Relaxed structures: Ta3Nb3Pt2

In Ta3Nb3Pt2, a fraction x of the Ta atoms was replaced by Ti. Every composition used one cell of 8 atoms with 3 of these sites, and the atoms and the lattice relaxed.

Ta3Nb3Pt2 (R32), relaxed in SOGGA (VASP):
{"group": "R32", "cell": {"a": 7.238, "c": 8.871}, "sites": [["Nb", "9e", 0, 0.248, 0.5], ["Pt", "6c", 0, 0, 0.2454], ["Ta", "9d", 0, 0.748, 0]]}

Ta3Nb3Pt2 (R32), relaxed in MS2 (VASP):
{"group": "R32", "cell": {"a": 7.28, "c": 8.925}, "sites": [["Nb", "9e", 0, 0.2472, 0.5], ["Pt", "6c", 0, 0, 0.2434], ["Ta", "9d", 0, 0.7479, 0]]}

Ta2TiNb3Pt2 (C2), relaxed in PBEsol (VASP):
{"group": "C2", "cell": {"a": 7.251, "b": 7.247, "c": 5.068, "beta": 90.1}, "sites": [["Nb", "2a", 0, 0.9985, 0], ["Nb", "4c", 0.1241, 0.6256, 0.248], ["Pt", "4c", 0.2465, 0.25, 0.2587], ["Ta", "4c", 0.1256, 0.3756, 0.7514], ["Ti", "2b", 0, 0.9992, 0.5]]}

Ta2TiNb3Pt2 (C2), relaxed in SOGGA (VASP):
{"group": "C2", "cell": {"a": 7.234, "b": 7.23, "c": 5.056, "beta": 90.1}, "sites": [["Nb", "2a", 0, 0.9985, 0], ["Nb", "4c", 0.1242, 0.6256, 0.2482], ["Pt", "4c", 0.2467, 0.25, 0.2583], ["Ta", "4c", 0.1256, 0.3756, 0.7513], ["Ti", "2b", 0, 0.9993, 0.5]]}

Ta2TiNb3Pt2 (C2), relaxed in MS2 (VASP):
{"group": "C2", "cell": {"a": 7.28, "b": 7.272, "c": 5.096, "beta": 90.12}, "sites": [["Nb", "2a", 0, 0.9983, 0], ["Nb", "4c", 0.1241, 0.6261, 0.2474], ["Pt", "4c", 0.2449, 0.2502, 0.2596], ["Ta", "4c", 0.1253, 0.3759, 0.751], ["Ti", "2b", 0, 0.9973, 0.5]]}

TaTi2Nb3Pt2 (C2), relaxed in PBEsol (VASP):
{"group": "C2", "cell": {"a": 7.163, "b": 7.144, "c": 5.124, "beta": 90.04}, "sites": [["Nb", "2b", 0, 0.5011, 0.5], ["Nb", "4c", 0.1257, 0.1251, 0.7494], ["Pt", "4c", 0.2461, 0.7495, 0.7523], ["Ta", "2a", 0, 0.5012, 0], ["Ti", "4c", 0.1242, 0.8742, 0.2501]]}

Ti3Nb3Pt2 (R32), relaxed in PBEsol (VASP):
{"group": "R32", "cell": {"a": 7.137, "c": 8.762}, "sites": [["Nb", "9e", 0, 0.2527, 0.5], ["Pt", "6c", 0, 0, 0.2489], ["Ti", "9d", 0, 0.7532, 0]]}

Ti3Nb3Pt2 (R32), relaxed in SOGGA (VASP):
{"group": "R32", "cell": {"a": 7.121, "c": 8.742}, "sites": [["Nb", "9e", 0, 0.2527, 0.5], ["Pt", "6c", 0, 0, 0.249], ["Ti", "9d", 0, 0.7531, 0]]}
